Crystal record: RuIrCo3 (Imm2)

The starting structure is that of Co (Fm-3m), with 1/5 of the Co replaced by Ir and 1/5 of the Co replaced by Ru in one ordered arrangement.

Method
The geometry is from PBEsol (our DFT code, 420 eV cutoff) under symmetry constraints. Single-point runs followed with the hybrid HSE06 (our DFT code) and r2SCAN (VASP). Values from the machine-learned potential SevenNet-0 follow a separate relaxation.

Computing times, on virtual CPUs of a shared AMD EPYC server
Method | k-points | One run
PBEsol (our DFT code) | 14×14×14 | 2 min on 2 CPUs
r2SCAN (VASP) | 14×14×14 | not given
HSE06 (our DFT code) | 13×13×13 | 2.6 min on 16 CPUs
HISS (our DFT code) | 13×13×13 | 3.5 min on 16 CPUs
SevenNet-0 | n/a | under 1 s on 1 CPU
PBEsol+DMFT (w2dynamics) | 14×14×14 | not given
One run is the wall time to compute the 5-atom cell from scratch, at fixed geometry with those k-points, plus any analysis of its bands, orbitals and charges, which differs between methods. DMFT's k-points and times are for primitive cells, which can have fewer atoms, and one run covers its bands and all the iterations of its loop.

HSE06 tends to make a metal's bands too wide and its moments too large, so a GGA is often nearer to measurement. The density of states is a broadened average over interpolated bands, and can be 20% or more from the value at the Fermi level itself. Bulk RuIrCo3 was computed with parallel spins. At its relaxed geometry under PBEsol, one antiparallel start ends within 15 meV per magnetic atom, so the true order is left open.

Structure
Orthorhombic, Imm2 (No. 44), with a = 2.574 Å, b = 3.542 Å, c = 12.692 Å
Co 2a (0, 0, 0.6015), 2a (0, 0, 0.7991), 2a (0, 0, 0.3989)
Ru 2a (0, 0, 0.2031)
Ir 2a (0, 0, 0.9975)

Properties
Property | Method and value
Formation energy (eV/atom) | PBEsol gives 0.086, SevenNet-0 gives 0.062
Spin moment per atom (μB) | PBEsol gives 0.40, HSE06 gives 1.73, r2SCAN gives 1.17
Volume per atom (Å³) | PBEsol gives 11.57, SevenNet-0 gives 12.13
Bulk modulus (GPa) | PBEsol gives 289, SevenNet-0 gives 283
Density of states at E_F (states/eV per atom) | PBEsol gives 1.38, HSE06 gives 0.37, r2SCAN gives 1.30
Shear modulus (GPa) | PBEsol gives 172, SevenNet-0 gives 58
Debye temperature from elasticity (K) | PBEsol gives 522, SevenNet-0 gives 312
Highest phonon at Γ (cm⁻¹) | PBEsol gives 254, SevenNet-0 gives 232

It has no band gap in PBEsol, and the states at the Fermi level are mainly Co d. It has none in HSE06 or HISS either. Dynamical mean-field theory (PBEsol+DMFT in w2dynamics; U = 7.3 eV and J = 0.88 eV on Co d; U = 4.7 eV and J = 0.62 eV on Ru d) describes the paramagnet at 600 K. Such results depend on U and J. The paramagnet is a Fermi liquid. It has a mass enhancement of 1.6 and no large unscreened d moment.

Stability
At 0 K, PBEsol finds no imaginary vibration at the zone centre. In PBEsol it is unstable against its elements.